Pt2CuAl3 (P4/mmm)

This crystal was built from Ir2CuAl3 (P4/mmm) by replacing Ir by Pt.

Method
Structure relaxed by r2SCAN in our DFT code. Relaxed separately: the hybrid HSE06 (our DFT code), PBEsol (our DFT code) and the machine-learned potential SevenNet-l3i5.

Computing times, on virtual CPUs of a shared AMD EPYC server
Method | k-points | One run
r2SCAN (our DFT code) | 13×13×4 | 35 s on 1 CPU
r2SCAN (VASP) | 13×13×4 | not given
PBEsol (our DFT code) | 13×13×4 | 18 s on 1 CPU
SCAN (VASP) | 13×13×4 | not given
HSE06 (our DFT code) | 11×11×3 | 28 s on 4 CPUs
SevenNet-l3i5 | n/a | under 1 s on 1 CPU
One run is the wall time to compute the 6-atom cell from scratch, at fixed geometry with those k-points, plus any analysis of its bands, orbitals and charges, which differs between methods.

HSE06 tends to make a metal's bands too wide and its moments too large, so a GGA is often nearer to measurement. The density of states is a broadened average over interpolated bands, and can be 20% or more from the value at the Fermi level itself.

Structure
The crystal is tetragonal (P4/mmm). Its primitive cell in POSCAR format:
Pt2CuAl3
1.0
3.1165 0 0
0 3.1165 0
0 0 8.6322
Al Cu Pt
3 1 2
Direct
0.5 0.5 0.5
0.5 0.5 0.1614
0.5 0.5 0.8386
0 0 0
0 0 0.3284
0 0 0.6716

Stability
At 0 K, r2SCAN finds no imaginary vibration at the zone centre, though local-orbital rev-vdW-DF2 in the program CP2K finds it unstable, with imaginary vibration at the zone centre (down to 56i cm⁻¹).

Properties
Property | r2SCAN | HSE06 | PBEsol | SevenNet-l3i5
Formation energy (eV/atom) | −0.752 | −0.833 | −0.715 | −0.757
Volume per atom (Å³) | 13.97 | 14.07 | 13.91 | 14.29
Bulk modulus (GPa) | n/a | 168 | 174 | n/a
Density of states at E_F (states/eV per atom) | 0.25 | 0.22 | 0.27 | n/a
Shear modulus (GPa) | n/a | n/a | 48 | n/a
Highest phonon at Γ (cm⁻¹) | 346 | 343 | 344 | 338

It has no band gap in r2SCAN. It has none in HSE06 either. GAM in the program VASP disagrees on the shear modulus, giving 67 GPa.